Relaxed structures: MgZnO2

The Mg and Zn atoms of MgZnO2 were arranged in different patterns on the sites that they share. All patterns used one cell of 12 atoms with 6 of these sites, and the atoms and the lattice relaxed.

MgZnO2 (Pmm2), P-4m2 order, relaxed in r2SCAN (VASP):
{"group": "Pmm2", "cell": {"a": 3.239, "b": 3.241, "c": 4.502}, "sites": [["Mg", "1b", 0, 0.5, 0.0005], ["O", "1a", 0, 0, 0.2462], ["O", "1d", 0.5, 0.5, 0.7545], ["Zn", "1c", 0.5, 0, 0.5005]]}

MgZnO2 (started in Pmm2), P-4m2 order, relaxed in PBEsol (VASP):
{"group": "P-4m2", "cell": {"a": 3.251, "c": 4.484}, "sites": [["Mg", "1c", 0.5, 0.5, 0.5], ["O", "2g", 0, 0.5, 0.7472], ["Zn", "1a", 0, 0, 0]]}

MgZnO2 (Pmm2), Pmm2 order, relaxed in r2SCAN (VASP):
{"group": "Pmm2", "cell": {"a": 3.226, "b": 9.656, "c": 4.558}, "sites": [["Mg", "1a", 0, 0, 0.9935], ["Mg", "2h", 0.5, 0.167, 0.4971], ["O", "1b", 0, 0.5, 0.253], ["O", "1c", 0.5, 0, 0.7464], ["O", "2g", 0, 0.164, 0.2514], ["O", "2h", 0.5, 0.3315, 0.7506], ["Zn", "1d", 0.5, 0.5, 0.5065], ["Zn", "2g", 0, 0.3325, 0.0037]]}
